Relaxed structures: SrH4O3

In SrH4O3, one Sr atom in 4 was replaced by Y or Ba. All runs used one cell of 32 atoms, in which the atoms and the lattice relaxed.

SrH4O3 (Pmc21), relaxed in PBE+D3(BJ) (VASP):
{"group": "Pmc2_1", "cell": {"a": 3.674, "b": 6.132, "c": 6.629}, "sites": [["H", "2b", 0.5, 0.0291, 0.9034], ["H", "2b", 0.5, 0.2951, 0.3954], ["H", "4c", 0.2107, 0.1209, 0.1732], ["O", "2a", 0, 0.2142, 0.124], ["O", "2b", 0.5, 0.0546, 0.7582], ["O", "2b", 0.5, 0.4356, 0.4643], ["Sr", "2a", 0, 0.3694, 0.7488]]}

Y substituting for Sr in SrH4O3 (Pmc21), 1 in 4, spin-polarized, relaxed in PBE+D3(BJ) (VASP):
32
Lattice="-3.6261 0.0619 -6.0841 3.6286 0.0619 -6.0826 3.6273 -6.7294 0.068" pbc="T T T"
Y 0.002 -1.649 -9.854
O 2.021 -6.599 -9.422
O 1.656 -2.973 -8.793
Sr 3.629 -4.933 -8.347
H 1.72 -2.634 -7.879
O 0.002 -0.879 -7.372
H -0.775 -1.078 -6.767
H 0.778 -1.078 -6.767
H 2.873 -1.027 -6.806
O 1.849 -4.858 -6.473
O 5.408 -4.858 -6.473
H 1.974 -5.792 -6.161
H 5.284 -5.792 -6.161
H -2.006 -2.67 -5.883
H 2.008 -2.67 -5.882
O -1.998 -1.737 -5.569
O 2.001 -1.737 -5.568
H -0.775 -4.392 -5.33
H 0.778 -4.392 -5.33
H 2.859 -4.337 -5.271
H 4.398 -4.337 -5.271
O 0.001 -4.127 -4.731
O 3.628 -4.066 -4.664
H 1.736 -6.339 -4.262
H 5.52 -6.339 -4.261
Sr 0.001 -1.681 -3.852
O 1.609 -6.661 -3.339
O 1.974 -3.035 -2.71
Sr 3.628 -5.084 -2.212
H 1.91 -2.696 -1.796
O 0 -0.81 -1.335
H 0.756 -1.089 -0.723

Ba substituting for Sr in SrH4O3 (Pmc21), 1 in 4, relaxed in PBE+D3(BJ) (VASP):
32
Lattice="-3.7418 0.011 -6.181 3.7444 0.011 -6.1794 3.7431 -6.6931 0.0126" pbc="T T T"
H 2.969 -4.512 -11.573
Ba 0.002 -1.603 -10.149
O 1.937 -3.111 -8.844
Sr 3.745 -4.976 -8.434
H 1.91 -2.641 -7.989
O 0.002 -0.716 -7.48
H 2.956 -1.186 -6.927
H -0.77 -1.105 -6.938
H 0.773 -1.105 -6.938
O 1.853 -5.042 -6.498
O 5.636 -5.042 -6.497
H 1.872 -6.007 -6.359
H 5.617 -6.007 -6.358
H -1.734 -2.729 -6.061
H 1.736 -2.729 -6.061
O -1.78 -1.765 -5.921
O 1.783 -1.765 -5.92
H 0.778 -4.523 -5.393
H 2.962 -4.533 -5.446
H 4.527 -4.533 -5.445
O 3.744 -4.248 -4.861
O 0.001 -4.212 -4.817
H 1.99 -5.921 -4.294
H 5.498 -5.921 -4.294
Sr 0.001 -1.663 -3.885
O 1.961 -6.405 -3.448
O 5.526 -6.405 -3.447
O 1.808 -3.122 -2.664
Sr 3.744 -4.997 -2.242
H 1.835 -2.652 -1.809
O 0 -0.833 -1.271
H 0.788 -1.197 -0.748
